Crystal record: AuAg2CuIn (R3m)

The starting structure is that of Ag4In (R-3m), with 1/4 of the Ag replaced by Cu and 1/4 of the Ag replaced by Au in one ordered arrangement.

Method
VASP relaxed the cell in r2SCAN, with PBE PAW potentials (Cu, Ag, In_d, Au), a 500 eV cutoff, Gaussian smearing of 0.1 eV. A copy was also relaxed with PBEsol (VASP) and the machine-learned potential PET-MAD-S 1.6.

Computing times, on virtual CPUs of a shared Intel Xeon server
Method | k-points | One run
r2SCAN (VASP) | 15×15×15 | 3.9 min on 12 CPUs
PBEsol (VASP) | 15×15×15 | 2.9 min on 2 CPUs
revTPSS (VASP) | 15×15×15 | 9 min on 6 CPUs
PET-MAD-S 1.6 | n/a | under 1 s on 1 CPU
One run is the wall time to compute the 5-atom cell from scratch, at fixed geometry with those k-points, plus any analysis of its bands, orbitals and charges, which differs between methods.

A machine-learned potential finds that this structure, once disturbed, distorts and gains at least 68 meV per atom. The density of states is a broadened average over interpolated bands, and can be 20% or more from the value at the Fermi level itself. The k-mesh alone can make changes of about 3% in the density of states, so its trend here is hardly resolved.

Structure
The crystal is trigonal (R3m). Its primitive cell in POSCAR format:
AuAg2CuIn
1.0
-3.0059 0 0
1.503 -2.6032 0
1.503 0.8677 11.173
Cu Ag In Au
1 2 1 1
Direct
0.8037 0.4018 0.2055
0.5913 0.7956 0.3869
0.3952 0.1976 0.5928
0.0098 0.0049 0.0147
0.2 0.6 0.8

Stability
At 0 K, PET-MAD-S 1.6 finds it unstable, with imaginary vibration in a supercell of 80 atoms (down to 50i cm⁻¹). In r2SCAN it is unstable against its elements.

Properties
Property | r2SCAN | PBEsol | PET-MAD-S 1.6
Formation energy (eV/atom) | 0.074 | 0.077 | 0.077
Volume per atom (Å³) | 17.49 | 16.91 | 17.55
Bulk modulus (GPa) | n/a | n/a | 89
Density of states at E_F (states/eV per atom) | 0.25 | 0.27 | n/a

It has no band gap in r2SCAN. With 19×19×19 k-points in place of 15×15×15, r2SCAN gives a density of states at E_F of 0.28 states/eV per atom.